Crystal record: In4GaP2Sb3 (Cm)

This crystal was modelled from In4AlAs2Sb3 (Cm; itself made from InSb by substitution) by replacing Al by Ga, then replacing As by P.

The geometry is from PBEsol (VASP, 450 eV cutoff) under symmetry constraints. Single-point runs followed with r2SCAN+rVV10 (VASP). Values from the machine-learned potential PET-OMAD-S follow a separate relaxation.

Computing times, on virtual CPUs of a shared server
Method | k-points | One run
PBEsol (VASP) | 5×5×5 | 3.1 min on 2 CPUs
r2SCAN+rVV10 (VASP) | 5×5×5 | 7.7 min on 4 CPUs
PBE0 (VASP) | 3×3×3 | 4.4 min on 12 CPUs
PET-OMAD-S | n/a | under 1 s on 1 CPU
One run is the wall time to compute the 10-atom cell from scratch, at fixed geometry with those k-points, plus any analysis of its bands, orbitals and charges, which differs between methods.

The formation energy's elemental references include orthorhombic P.

Property | Method and value
Band gap (eV) | PBEsol gives 0.00, r2SCAN+rVV10 gives 0.24
Formation energy (eV/atom) | PBEsol gives −0.113, PET-OMAD-S gives −0.120
Volume per atom (Å³) | PBEsol gives 29.43, PET-OMAD-S gives 29.33
Bulk modulus (GPa) | PET-OMAD-S gives 50

It has no band gap in PBEsol.

At 0 K, PET-OMAD-S finds no imaginary vibration in a supercell of 80 atoms.

The crystal is monoclinic, Cm (No. 8), with a = 14.459 Å, b = 4.378 Å, c = 10.706 Å, β = 119.7°. Its sites are Ga 2a (0.8124, 0, 0.1980); P 2a (0.9941, 0, 0.2607), 2a (0.5992, 0, 0.6426); In 2a (0.0044, 0, 0.0291), 2a (0.5870, 0, 0.3958), 2a (0.1869, 0, 0.7801), 2a (0.4097, 0, 0.5986); Sb 2a (0.7955, 0, 0.4334), 2a (0.4018, 0, 0.8546), 2a (0.2090, 0, 0.0572). Ga has 1 P at 2.37 and 3 Sb at 2.65 to 2.66 Å.